Relaxed structures: IrRh5Al6

In IrRh5Al6, one Al atom in 18 (next to 2 Ir and 6 Rh) was replaced by Zn, Ga or Ge. All runs used one cell of 36 atoms, in which the atoms and the lattice relaxed.

IrRh5Al6 (C2/m), relaxed in r2SCAN:
{"group": "C2/m", "cell": {"a": 4.216, "b": 12.645, "c": 5.96, "beta": 90.06}, "sites": [["Al", "4i", 0.0001, 0.5, 0.7509], ["Al", "8j", 0, 0.167, 0.2494], ["Ir", "2c", 0, 0, 0.5], ["Rh", "2a", 0, 0, 0], ["Rh", "4g", 0, 0.3332, 0], ["Rh", "4h", 0, 0.3331, 0.5]]}

IrRh5Al6 (C2/m), relaxed in PBEsol:
{"group": "C2/m", "cell": {"a": 4.208, "b": 12.624, "c": 5.949, "beta": 90.05}, "sites": [["Al", "4i", 0.0001, 0.5, 0.7511], ["Al", "8j", 0, 0.167, 0.2493], ["Ir", "2c", 0, 0, 0.5], ["Rh", "2a", 0, 0, 0], ["Rh", "4g", 0, 0.3332, 0], ["Rh", "4h", 0, 0.3332, 0.5]]}

IrRh5Al6 (C2/m), relaxed in HSE06:
{"group": "C2/m", "cell": {"a": 4.203, "b": 12.606, "c": 5.941, "beta": 90.08}, "sites": [["Al", "4i", 0.0001, 0.5, 0.7509], ["Al", "8j", 0, 0.167, 0.2494], ["Ir", "2c", 0, 0, 0.5], ["Rh", "2a", 0, 0, 0], ["Rh", "4g", 0, 0.3332, 0], ["Rh", "4h", 0, 0.3331, 0.5]]}

Zn substituting for Al (next to 2 Ir and 6 Rh) in IrRh5Al6 (C2/m), 1 in 18, relaxed in r2SCAN:
36
Lattice="-4.2159 0 5.9575 2.108 -6.3228 5.9575 2.108 6.3228 5.9575" pbc="T T T"
Ir -0.019 0 2.988
Al 0 -2.109 4.471
Al -2.104 0 4.481
Al 0 2.109 4.471
Rh 0.002 -4.212 5.958
Rh 2.106 -2.109 5.965
Rh 0.019 0 5.952
Rh 2.106 2.109 5.965
Rh 0.002 4.212 5.958
Al 2.118 -4.222 7.443
Al -0.01 -2.1 7.446
Zn -2.108 0 7.434
Al 2.106 0 7.445
Al -0.01 2.1 7.446
Al 2.118 4.222 7.443
Rh 0.001 -4.21 8.929
Rh -2.108 -2.126 8.949
Rh 2.107 -2.114 8.936
Rh -2.108 2.126 8.949
Rh 2.107 2.114 8.936
Rh 0.001 4.21 8.929
Ir 0.018 0 8.956
Al -2.107 -4.208 10.425
Al -0.001 -2.113 10.431
Al -2.112 0 10.421
Al 2.108 0 10.43
Al -0.001 2.113 10.431
Al -2.107 4.208 10.425
Rh 0 -4.194 11.899
Rh -0.001 0 11.921
Rh 4.198 0 11.897
Rh 0 4.194 11.899
Al 0 -2.114 13.402
Al 2.11 0 13.398
Al 0 2.114 13.402
Ir 0.002 0 14.889

Zn substituting for Al (next to 2 Ir and 6 Rh) in IrRh5Al6 (C2/m), 1 in 18, relaxed in PBEsol:
36
Lattice="-4.2075 0 5.9457 2.1041 -6.3117 5.9459 2.1041 6.3117 5.9459" pbc="T T T"
Ir -0.018 0 2.981
Al 0 -2.106 4.463
Al -2.1 0 4.476
Al 0 2.106 4.463
Rh 0.002 -4.204 5.947
Rh 0.018 0 5.941
Rh 0.002 4.204 5.947
Rh 2.102 -2.105 5.953
Rh 2.102 2.105 5.953
Al 2.115 -4.215 7.428
Al -0.011 -2.097 7.431
Zn -2.104 0 7.42
Al 2.103 0 7.429
Al -0.011 2.097 7.431
Al 2.115 4.215 7.428
Rh 0.002 -4.204 8.912
Rh -2.104 -2.12 8.931
Rh 2.103 -2.109 8.918
Ir 0.016 0 8.938
Rh -2.104 2.12 8.931
Rh 2.103 2.109 8.918
Rh 0.002 4.204 8.912
Al -2.102 -4.2 10.405
Al -0.001 -2.111 10.411
Al -2.107 0 10.401
Al 2.104 0 10.411
Al -0.001 2.111 10.411
Al -2.102 4.2 10.405
Rh 0 -4.188 11.877
Rh -0.001 0 11.897
Rh 4.192 0 11.874
Rh 0 4.188 11.877
Al 0.001 -2.111 13.376
Al 2.106 0 13.371
Al 0.001 2.111 13.376
Ir 0.002 0 14.861

Zn substituting for Al (next to 2 Ir and 6 Rh) in IrRh5Al6 (C2/m), 1 in 18, relaxed in HSE06:
36
Lattice="-4.2054 0 5.9443 2.1002 -6.3029 5.9425 2.1002 6.3029 5.9425" pbc="T T T"
Ir -0.026 0 2.984
Al -0.001 -2.103 4.46
Al -2.1 0 4.475
Al -0.001 2.103 4.46
Rh 0 -4.198 5.944
Rh 0.023 0 5.934
Rh 0 4.198 5.944
Rh 2.098 -2.103 5.951
Rh 2.098 2.103 5.951
Al 2.111 -4.21 7.425
Al -0.014 -2.093 7.428
Zn -2.104 0 7.417
Al 2.098 0 7.425
Al -0.014 2.093 7.428
Al 2.111 4.21 7.425
Rh -0.002 -4.198 8.907
Rh -2.105 -2.124 8.932
Rh 2.099 -2.107 8.914
Ir 0.02 0 8.938
Rh -2.105 2.124 8.932
Rh 2.099 2.107 8.914
Rh -0.002 4.198 8.907
Al -2.104 -4.196 10.401
Al -0.004 -2.106 10.405
Al -2.108 0 10.393
Al 2.099 0 10.405
Al -0.004 2.106 10.405
Al -2.104 4.196 10.401
Rh -0.003 -4.175 11.867
Rh -0.004 0 11.893
Rh 4.178 0 11.864
Rh -0.003 4.175 11.867
Al -0.004 -2.107 13.37
Al 2.099 0 13.365
Al -0.004 2.107 13.37
Ir -0.003 0 14.853

Ga substituting for Al (next to 2 Ir and 6 Rh) in IrRh5Al6 (C2/m), 1 in 18, relaxed in r2SCAN:
36
Lattice="-4.2207 0 5.9648 2.1061 -6.3251 5.9617 2.1061 6.3251 5.9617" pbc="T T T"
Ir -0.005 0 2.983
Al -0.002 -2.112 4.476
Al -2.109 0 4.467
Al -0.002 2.112 4.476
Rh -0.003 -4.215 5.962
Rh 2.106 -2.11 5.963
Rh 0.002 0 5.962
Rh 2.106 2.11 5.963
Rh -0.003 4.215 5.962
Al 2.099 -4.207 7.449
Ga -2.113 0 7.442
Al 2.105 0 7.449
Al 2.099 4.207 7.449
Al 0.003 -2.118 7.451
Al 0.003 2.118 7.451
Rh -0.005 -4.214 8.943
Rh -2.113 -2.113 8.948
Rh 2.105 -2.111 8.944
Ir -0.001 0 8.949
Rh -2.113 2.113 8.948
Rh 2.105 2.111 8.944
Rh -0.005 4.214 8.943
Al -2.114 -4.211 10.438
Al -0.005 -2.114 10.44
Al 2.104 0 10.439
Al -0.005 2.114 10.44
Al -2.114 4.211 10.438
Al -2.115 0 10.452
Rh -0.006 -4.213 11.923
Rh -0.005 0 11.927
Rh 4.208 0 11.919
Rh -0.006 4.213 11.923
Al -0.006 -2.112 13.413
Al 2.102 0 13.408
Al -0.006 2.112 13.413
Ir -0.008 0 14.906

Ga substituting for Al (next to 2 Ir and 6 Rh) in IrRh5Al6 (C2/m), 1 in 18, relaxed in PBEsol:
36
Lattice="-4.2128 0 5.9533 2.1026 -6.314 5.9506 2.1026 6.314 5.9506" pbc="T T T"
Ir -0.004 0 2.977
Al -0.002 -2.11 4.468
Al -2.105 0 4.461
Al -0.002 2.11 4.468
Rh -0.003 -4.208 5.951
Rh 2.103 -2.106 5.952
Rh 0.001 0 5.952
Rh 2.103 2.106 5.952
Rh -0.003 4.208 5.951
Al 2.096 -4.199 7.435
Al 0.003 -2.115 7.436
Ga -2.109 0 7.427
Al 2.102 0 7.433
Al 0.003 2.115 7.436
Al 2.096 4.199 7.435
Rh -0.004 -4.208 8.927
Rh -2.109 -2.107 8.93
Rh 2.102 -2.106 8.927
Ir -0.001 0 8.931
Rh -2.109 2.107 8.93
Rh 2.102 2.106 8.927
Rh -0.004 4.208 8.927
Al -2.11 -4.203 10.418
Al -0.005 -2.111 10.421
Al -2.11 0 10.432
Al 2.101 0 10.421
Al -0.005 2.111 10.421
Al -2.11 4.203 10.418
Rh -0.005 -4.206 11.901
Rh -0.005 0 11.904
Rh 4.201 0 11.898
Rh -0.005 4.206 11.901
Al -0.006 -2.109 13.387
Al 2.099 0 13.382
Al -0.006 2.109 13.387
Ir -0.007 0 14.878

Ga substituting for Al (next to 2 Ir and 6 Rh) in IrRh5Al6 (C2/m), 1 in 18, relaxed in HSE06:
36
Lattice="-4.2102 0 5.9478 2.0985 -6.3063 5.9431 2.0985 6.3063 5.9431" pbc="T T T"
Ir -0.008 0 2.975
Al -0.003 -2.108 4.462
Al -2.105 0 4.456
Al -0.003 2.108 4.462
Rh -0.004 -4.203 5.944
Rh 2.099 -2.104 5.945
Rh 0.003 0 5.943
Rh 2.099 2.104 5.945
Rh -0.004 4.203 5.944
Al 2.092 -4.195 7.426
Al 0 -2.112 7.428
Ga -2.109 0 7.421
Al 2.098 0 7.425
Al 0 2.112 7.428
Al 2.092 4.195 7.426
Rh -0.007 -4.202 8.916
Rh -2.11 -2.109 8.923
Rh 2.096 -2.104 8.916
Ir -0.001 0 8.923
Rh -2.11 2.109 8.923
Rh 2.096 2.104 8.916
Rh -0.007 4.202 8.916
Al -2.111 -4.198 10.407
Al -0.008 -2.108 10.408
Al -2.111 0 10.419
Al 2.095 0 10.407
Al -0.008 2.108 10.408
Al -2.111 4.198 10.407
Rh -0.009 -4.197 11.885
Rh -0.009 0 11.891
Rh 4.19 0 11.881
Rh -0.009 4.197 11.885
Al -0.01 -2.106 13.372
Al 2.092 0 13.367
Al -0.01 2.106 13.372
Ir -0.011 0 14.86

Ge substituting for Al (next to 2 Ir and 6 Rh) in IrRh5Al6 (C2/m), 1 in 18, relaxed in r2SCAN:
36
Lattice="-4.2251 0 5.9663 2.1074 -6.3295 5.9627 2.1074 6.3295 5.9627" pbc="T T T"
Ir 0.014 0 2.971
Al -2.11 0 4.447
Al -0.002 -2.116 4.478
Al -0.002 2.116 4.478
Rh -2.114 -2.091 5.978
Rh -4.217 0 5.974
Rh -0.012 0 5.969
Rh -2.114 2.091 5.978
Ge -2.116 0 7.443
Al 2.108 0 7.449
Al 2.084 -4.195 7.45
Al 0.018 -2.135 7.451
Al 0.018 2.135 7.451
Al 2.084 4.195 7.45
Rh -2.116 -2.099 8.94
Rh 2.107 -2.107 8.948
Ir -0.021 0 8.934
Rh -2.116 2.099 8.94
Rh 2.107 2.107 8.948
Rh -0.006 -4.219 8.95
Rh -0.006 4.219 8.95
Al -2.118 -4.214 10.441
Al -0.006 -2.117 10.443
Al 2.104 0 10.441
Al -0.006 2.117 10.443
Al -2.118 4.214 10.441
Al -2.117 0 10.477
Rh -2.115 -2.113 11.926
Rh 2.101 -2.11 11.924
Rh -0.005 0 11.925
Rh -2.115 2.113 11.926
Rh 2.101 2.11 11.924
Al -0.008 -2.113 13.414
Al 2.101 0 13.408
Al -0.008 2.113 13.414
Ir -0.01 0 14.91

Ge substituting for Al (next to 2 Ir and 6 Rh) in IrRh5Al6 (C2/m), 1 in 18, relaxed in PBEsol:
36
Lattice="-4.2177 0 5.955 2.1037 -6.3185 5.9514 2.1037 6.3185 5.9514" pbc="T T T"
Ir 0.014 0 2.966
Al -2.106 0 4.44
Al -0.002 -2.113 4.469
Al -0.002 2.113 4.469
Rh -2.11 -2.088 5.967
Rh -4.209 0 5.963
Rh -0.013 0 5.959
Rh -2.11 2.088 5.967
Al 2.081 -4.187 7.436
Al 0.017 -2.132 7.437
Ge -2.112 0 7.427
Al 2.104 0 7.434
Al 0.017 2.132 7.437
Al 2.081 4.187 7.436
Rh -0.007 -4.213 8.933
Rh -2.112 -2.093 8.923
Rh 2.103 -2.102 8.931
Ir -0.02 0 8.917
Rh -2.112 2.093 8.923
Rh 2.103 2.102 8.931
Rh -0.007 4.213 8.933
Al -2.114 -4.206 10.422
Al -0.006 -2.114 10.423
Al 2.101 0 10.423
Al -0.006 2.114 10.423
Al -2.114 4.206 10.422
Al -2.113 0 10.457
Rh -2.111 -2.109 11.903
Rh 2.098 -2.106 11.901
Rh -0.004 0 11.903
Rh -2.111 2.109 11.903
Rh 2.098 2.106 11.901
Al -0.008 -2.111 13.389
Al 2.098 0 13.382
Al -0.008 2.111 13.389
Ir -0.01 0 14.882

Ge substituting for Al (next to 2 Ir and 6 Rh) in IrRh5Al6 (C2/m), 1 in 18, relaxed in HSE06:
36
Lattice="-4.2112 0 5.9469 2.1022 -6.3096 5.9445 2.1022 6.3096 5.9445" pbc="T T T"
Ir 0.015 0 2.962
Al -2.103 0 4.434
Al -0.002 -2.111 4.464
Al -0.002 2.111 4.464
Rh -0.01 0 5.95
Rh -2.107 -2.085 5.96
Rh -4.204 0 5.955
Rh -2.107 2.085 5.96
Al 2.08 -4.181 7.427
Al 0.018 -2.129 7.427
Ge -2.108 0 7.419
Al 2.104 0 7.427
Al 0.018 2.129 7.427
Al 2.08 4.181 7.427
Rh -0.004 -4.207 8.922
Rh -2.108 -2.093 8.913
Rh 2.101 -2.101 8.919
Ir -0.019 0 8.906
Rh -2.108 2.093 8.913
Rh 2.101 2.101 8.919
Rh -0.004 4.207 8.922
Al -2.11 -4.2 10.408
Al -0.003 -2.112 10.411
Al -2.108 0 10.444
Al 2.1 0 10.409
Al -0.003 2.112 10.411
Al -2.11 4.2 10.408
Rh -2.106 -2.106 11.888
Rh 2.098 -2.103 11.887
Rh -0.003 0 11.887
Rh -2.106 2.106 11.888
Rh 2.098 2.103 11.887
Al -0.005 -2.107 13.373
Al 2.096 0 13.366
Al -0.005 2.107 13.373
Ir -0.007 0 14.864
